Relaxed structures: Ga2InAl2N5

Biaxial strain was applied to Ga2InAl2N5 in the (0001) plane. Positive strain is tensile. The atoms and the rest of the lattice relaxed, so that the only stress is the imposed one.

Ga2InAl2N5 (R3m), relaxed in LDA (VASP):
{"group": "R3m", "cell": {"a": 2.975, "c": 36.693}, "sites": [["Al", "3a", 0, 0, 0.3986], ["Al", "3a", 0, 0, 0.6035], ["Ga", "3a", 0, 0, 0.0011], ["Ga", "3a", 0, 0, 0.7962], ["In", "3a", 0, 0, 0.2007], ["N", "3a", 0, 0, 0.0961], ["N", "3a", 0, 0, 0.3011], ["N", "3a", 0, 0, 0.4947], ["N", "3a", 0, 0, 0.7011], ["N", "3a", 0, 0, 0.9069]]}

Ga2InAl2N5 (R3m), -2% biaxial strain in the (0001) plane, relaxed in LDA (VASP):
{"group": "R3m", "cell": {"a": 2.915, "c": 36.953}, "sites": [["Al", "3a", 0, 0, 0.3986], ["Al", "3a", 0, 0, 0.6037], ["Ga", "3a", 0, 0, 0.0012], ["Ga", "3a", 0, 0, 0.796], ["In", "3a", 0, 0, 0.2007], ["N", "3a", 0, 0, 0.0959], ["N", "3a", 0, 0, 0.3012], ["N", "3a", 0, 0, 0.4945], ["N", "3a", 0, 0, 0.7011], ["N", "3a", 0, 0, 0.9071]]}

Ga2InAl2N5 (R3m), -1% biaxial strain in the (0001) plane, relaxed in LDA (VASP):
{"group": "R3m", "cell": {"a": 2.945, "c": 36.822}, "sites": [["Al", "3a", 0, 0, 0.3986], ["Al", "3a", 0, 0, 0.6036], ["Ga", "3a", 0, 0, 0.0011], ["Ga", "3a", 0, 0, 0.7961], ["In", "3a", 0, 0, 0.2007], ["N", "3a", 0, 0, 0.096], ["N", "3a", 0, 0, 0.3011], ["N", "3a", 0, 0, 0.4946], ["N", "3a", 0, 0, 0.7011], ["N", "3a", 0, 0, 0.907]]}

Ga2InAl2N5 (R3m), +1% biaxial strain in the (0001) plane, relaxed in LDA (VASP):
{"group": "R3m", "cell": {"a": 3.004, "c": 36.568}, "sites": [["Al", "3a", 0, 0, 0.3987], ["Al", "3a", 0, 0, 0.6035], ["Ga", "3a", 0, 0, 0.0011], ["Ga", "3a", 0, 0, 0.7962], ["In", "3a", 0, 0, 0.2006], ["N", "3a", 0, 0, 0.0961], ["N", "3a", 0, 0, 0.3011], ["N", "3a", 0, 0, 0.4948], ["N", "3a", 0, 0, 0.7011], ["N", "3a", 0, 0, 0.9068]]}

Ga2InAl2N5 (R3m), +2% biaxial strain in the (0001) plane, relaxed in LDA (VASP):
{"group": "R3m", "cell": {"a": 3.034, "c": 36.444}, "sites": [["Al", "3a", 0, 0, 0.3987], ["Al", "3a", 0, 0, 0.6034], ["Ga", "3a", 0, 0, 0.0011], ["Ga", "3a", 0, 0, 0.7963], ["In", "3a", 0, 0, 0.2006], ["N", "3a", 0, 0, 0.0962], ["N", "3a", 0, 0, 0.301], ["N", "3a", 0, 0, 0.4948], ["N", "3a", 0, 0, 0.7011], ["N", "3a", 0, 0, 0.9067]]}

Ga2InAl2N5 (R3m), +2% biaxial strain in the (0001) plane, other dimensions held, relaxed in LDA (VASP):
{"group": "R3m", "cell": {"a": 3.034, "c": 36.693}, "sites": [["Al", "3a", 0, 0, 0.3987], ["Al", "3a", 0, 0, 0.6034], ["Ga", "3a", 0, 0, 0.0011], ["Ga", "3a", 0, 0, 0.7963], ["In", "3a", 0, 0, 0.2006], ["N", "3a", 0, 0, 0.0962], ["N", "3a", 0, 0, 0.301], ["N", "3a", 0, 0, 0.4948], ["N", "3a", 0, 0, 0.7011], ["N", "3a", 0, 0, 0.9067]]}
